Crystal record: K5LiS6 (Amm2)

K5LiS6 was modelled from Na5LiS6 (Amm2; itself made from NaS by substitution) by replacing Na by K.

Method
PBE: plane-wave DFT (our DFT code), gave the structure
HSE06@PBE: hybrid DFT (GPAW), at the PBE geometry
SevenNet-0+D3(BJ): machine-learned potential, relaxed for itself

Computing times, on virtual CPUs of a shared Intel Xeon (Granite Rapids) server
Method | k-points | One run
PBE (our DFT code) | 5×4×4 | 2.3 min on 1 CPU
r2SCAN (our DFT code) | 5×4×4 | 68 s on 1 CPU
HSE06@PBE (GPAW) | 3×2×2 | not given
SevenNet-0+D3(BJ) | n/a | under 1 s on 1 CPU
One run is the wall time to compute the 12-atom cell from scratch, at fixed geometry with those k-points, plus any analysis of its bands, orbitals and charges, which differs between methods.

A machine-learned potential finds that this structure, once disturbed, distorts and gains at least 19 meV per atom. The HSE06@PBE k-mesh misses a band edge, which was reached by a step of 0.48 eV along the PBE bands. The formation energy's elemental references include the S8 molecule.

Properties
Property | Method and value
Band gap (eV) | PBE gives 1.34, HSE06@PBE gives 2.41
Formation energy (eV/atom) | PBE gives −0.890, SevenNet-0+D3(BJ) gives −1.033
Volume per atom (Å³) | PBE gives 30.08, SevenNet-0+D3(BJ) gives 26.93
Harmonic-mean electron mass (m_e) | PBE gives 0.563
Harmonic-mean hole mass (m_e) | PBE gives 2.22

In PBE the gap is indirect; the valence edge is mainly S p.

Stability
At 0 K, SevenNet-0+D3(BJ) finds it unstable, with imaginary vibration at the zone centre (down to 28i cm⁻¹).

Structure
data_K5LiS6
_symmetry_space_group_name_H-M 'Amm2'
_symmetry_Int_Tables_number 38
_cell_length_a 5.819
_cell_length_b 14.92
_cell_length_c 8.314
_cell_angle_alpha 90
_cell_angle_beta 90
_cell_angle_gamma 90
loop_
_atom_site_label
_atom_site_fract_x
_atom_site_fract_y
_atom_site_fract_z
Li1 0.5 0 0.2974
K1 0 0.1582 0.1545
K2 0 0 0.69
K3 0.5 0.3212 0.3252
S1 0.3166 0 0.0271
S2 0.1856 0.1628 0.4998